Relaxed structures: Mo2AlC

The amount of B in Mo2AlC was varied, by putting it in place of one C atom in cells of 28 and 16 atoms. In each cell the atoms and the lattice relaxed.

Mo2AlC (R3m), relaxed in HSEsol+SOC:
{"group": "R3m", "cell": {"a": 2.98, "c": 20.037}, "sites": [["Al", "3a", 0, 0, 0.5606], ["C", "3a", 0, 0, 0.3929], ["Mo", "3a", 0, 0, 0.0004], ["Mo", "3a", 0, 0, 0.7849]]}

B substituting for C in Mo2AlC (R3m), 14.3% B, relaxed in r2SCAN:
{"group": "R3", "cell": {"a": 7.984, "c": 20.2}, "sites": [["Al", "3a", 0, 0, 0.2742], ["Al", "9b", 0.0482, 0.8105, 0.9417], ["Al", "9b", 0.1447, 0.4303, 0.2749], ["B", "3a", 0, 0, 0.1074], ["C", "9b", 0.0477, 0.8097, 0.7739], ["C", "9b", 0.1431, 0.4286, 0.1069], ["Mo", "3a", 0, 0, 0.4992], ["Mo", "3a", 0, 0, 0.7148], ["Mo", "9b", 0.0467, 0.8088, 0.3808], ["Mo", "9b", 0.0487, 0.8062, 0.1668], ["Mo", "9b", 0.1403, 0.4252, 0.7139], ["Mo", "9b", 0.1422, 0.4288, 0.4997]]}

B substituting for C in Mo2AlC (R3m), 14.3% B, relaxed in PBEsol:
{"group": "R3", "cell": {"a": 7.946, "c": 20.118}, "sites": [["Al", "3a", 0, 0, 0.2741], ["Al", "9b", 0.0481, 0.8104, 0.9416], ["Al", "9b", 0.1446, 0.4299, 0.2748], ["B", "3a", 0, 0, 0.1074], ["C", "9b", 0.0477, 0.8096, 0.774], ["C", "9b", 0.1429, 0.4285, 0.107], ["Mo", "3a", 0, 0, 0.4991], ["Mo", "3a", 0, 0, 0.7149], ["Mo", "9b", 0.0467, 0.8089, 0.3811], ["Mo", "9b", 0.0487, 0.806, 0.1668], ["Mo", "9b", 0.1399, 0.4247, 0.7139], ["Mo", "9b", 0.1422, 0.4287, 0.4995]]}

B substituting for C in Mo2AlC (R3m), 14.3% B, relaxed in HSE06:
{"group": "R3", "cell": {"a": 7.961, "c": 20.04}, "sites": [["Al", "3a", 0, 0, 0.7258], ["Al", "9b", 0.0476, 0.236, 0.3916], ["Al", "9b", 0.1439, 0.7149, 0.7249], ["B", "3a", 0, 0, 0.8925], ["C", "9b", 0.0481, 0.2383, 0.5598], ["C", "9b", 0.1428, 0.7145, 0.8927], ["Mo", "3a", 0, 0, 0.2845], ["Mo", "3a", 0, 0, 0.5015], ["Mo", "9b", 0.0468, 0.238, 0.1676], ["Mo", "9b", 0.0484, 0.2417, 0.9524], ["Mo", "9b", 0.1392, 0.7155, 0.5003], ["Mo", "9b", 0.1423, 0.7135, 0.2854]]}

B substituting for C in Mo2AlC (R3m), 25% B, relaxed in r2SCAN:
{"group": "R3m", "cell": {"a": 6.047, "c": 20.166}, "sites": [["Al", "3a", 0, 0, 0.4404], ["Al", "9b", 0.1683, 0.3366, 0.7725], ["B", "3a", 0, 0, 0.607], ["C", "9b", 0.1668, 0.3337, 0.9405], ["Mo", "3a", 0, 0, 0.2151], ["Mo", "3a", 0, 0, 0.9994], ["Mo", "9b", 0.0037, 0.5019, 0.0008], ["Mo", "9b", 0.1692, 0.3383, 0.5472]]}

B substituting for C in Mo2AlC (R3m), 25% B, relaxed in PBEsol:
{"group": "R3m", "cell": {"a": 6.016, "c": 20.101}, "sites": [["Al", "3a", 0, 0, 0.5594], ["Al", "9b", 0.0026, 0.5013, 0.5608], ["B", "3a", 0, 0, 0.393], ["C", "9b", 0.0003, 0.5001, 0.3929], ["Mo", "3a", 0, 0, 0.0008], ["Mo", "3a", 0, 0, 0.7848], ["Mo", "9b", 0.0055, 0.5028, 0.7861], ["Mo", "9b", 0.1689, 0.3378, 0.3327]]}

B substituting for C in Mo2AlC (R3m), 25% B, relaxed in HSE06:
{"group": "R3m", "cell": {"a": 6.032, "c": 19.991}, "sites": [["Al", "3a", 0, 0, 0.5597], ["Al", "9b", 0.0035, 0.5018, 0.561], ["B", "3a", 0, 0, 0.3929], ["C", "9b", 0.0003, 0.5002, 0.3928], ["Mo", "3a", 0, 0, 0.001], ["Mo", "3a", 0, 0, 0.7844], ["Mo", "9b", 0.0055, 0.5027, 0.7856], ["Mo", "9b", 0.1688, 0.3376, 0.3329]]}

B substituting for C in Mo2AlC (R3m), 25% B, relaxed in HSEsol+SOC:
{"group": "R3m", "cell": {"a": 5.998, "c": 19.913}, "sites": [["Al", "3a", 0, 0, 0.4403], ["Al", "9b", 0.1684, 0.3367, 0.7724], ["B", "3a", 0, 0, 0.607], ["C", "9b", 0.1668, 0.3337, 0.9405], ["Mo", "3a", 0, 0, 0.2156], ["Mo", "3a", 0, 0, 0.999], ["Mo", "9b", 0.0044, 0.5022, 0.0005], ["Mo", "9b", 0.1694, 0.3389, 0.5476]]}
